Relaxed structures: Fe8MnSi15

A second Mn atom was put on Si sites at different distances from the first, in Mn-doped FeSi2. All runs used one cell of 24 atoms, in which the atoms and the lattice relaxed.

Fe8MnSi15 (I4mm), spin-polarized, relaxed in r2SCAN:
{"group": "I4mm", "cell": {"a": 7.584, "c": 10.334}, "sites": [["Fe", "8d", 0, 0.2504, 0.494], ["Fe", "8d", 0, 0.2556, 0.0087], ["Mn", "2a", 0, 0, 0.8542], ["Si", "2a", 0, 0, 0.1327], ["Si", "2a", 0, 0, 0.3614], ["Si", "2a", 0, 0, 0.6262], ["Si", "4b", 0, 0.5, 0.1375], ["Si", "4b", 0, 0.5, 0.3656], ["Si", "8c", 0.2436, 0.2436, 0.8658], ["Si", "8c", 0.2462, 0.2462, 0.6363]]}

Fe8MnSi15 (I4mm), spin-polarized, relaxed in PBEsol:
{"group": "I4mm", "cell": {"a": 7.55, "c": 10.327}, "sites": [["Fe", "8d", 0, 0.2507, 0.4938], ["Fe", "8d", 0, 0.2537, 0.0085], ["Mn", "2a", 0, 0, 0.8553], ["Si", "2a", 0, 0, 0.134], ["Si", "2a", 0, 0, 0.3614], ["Si", "2a", 0, 0, 0.6299], ["Si", "4b", 0, 0.5, 0.1377], ["Si", "4b", 0, 0.5, 0.3652], ["Si", "8c", 0.2416, 0.2416, 0.8647], ["Si", "8c", 0.2461, 0.2461, 0.6364]]}

Fe4MnSi7 (I4/mmm), middle pair, spin-polarized, relaxed in r2SCAN:
{"group": "I4/mmm", "cell": {"a": 7.631, "c": 10.37}, "sites": [["Fe", "8i", 0, 0.2607, 0], ["Fe", "8j", 0, 0.2509, 0.5], ["Mn", "4e", 0, 0, 0.1408], ["Si", "4e", 0, 0, 0.3702], ["Si", "8g", 0, 0.5, 0.1354], ["Si", "16m", 0.2473, 0.2473, 0.1343]]}

Fe4MnSi7 (I4/mmm), middle pair, spin-polarized, relaxed in PBEsol:
{"group": "I4/mmm", "cell": {"a": 7.568, "c": 10.369}, "sites": [["Fe", "8i", 0, 0.2576, 0], ["Fe", "8j", 0, 0.2515, 0.5], ["Mn", "4e", 0, 0, 0.1398], ["Si", "4e", 0, 0, 0.3664], ["Si", "8g", 0, 0.5, 0.136], ["Si", "16m", 0.2459, 0.2459, 0.1355]]}

Fe4MnSi7 (C2/m), far pair, spin-polarized, relaxed in r2SCAN:
{"group": "C2/m", "cell": {"a": 10.434, "b": 10.757, "c": 7.42, "beta": 133.93}, "sites": [["Fe", "4g", 0, 0.1257, 0], ["Fe", "4g", 0, 0.3714, 0], ["Fe", "8j", 0.2331, 0.1282, 0.4966], ["Mn", "4i", 0.0108, 0.5, 0.7227], ["Si", "4i", 0.016, 0, 0.7531], ["Si", "4i", 0.2482, 0.5, 0.2317], ["Si", "4i", 0.2499, 0.5, 0.7414], ["Si", "8j", 0.0101, 0.2572, 0.7492], ["Si", "8j", 0.2413, 0.254, 0.7531]]}

Fe4MnSi7 (C2/m), far pair, spin-polarized, relaxed in PBEsol:
{"group": "C2/m", "cell": {"a": 10.413, "b": 10.658, "c": 7.346, "beta": 133.74}, "sites": [["Fe", "4g", 0, 0.1262, 0], ["Fe", "4g", 0, 0.3741, 0], ["Fe", "8j", 0.2345, 0.1276, 0.4985], ["Mn", "4i", 0.0062, 0.5, 0.7149], ["Si", "4i", 0.0143, 0, 0.7503], ["Si", "4i", 0.2454, 0.5, 0.7441], ["Si", "4i", 0.2476, 0.5, 0.225], ["Si", "8j", 0.0099, 0.2593, 0.7466], ["Si", "8j", 0.2427, 0.2537, 0.7566]]}
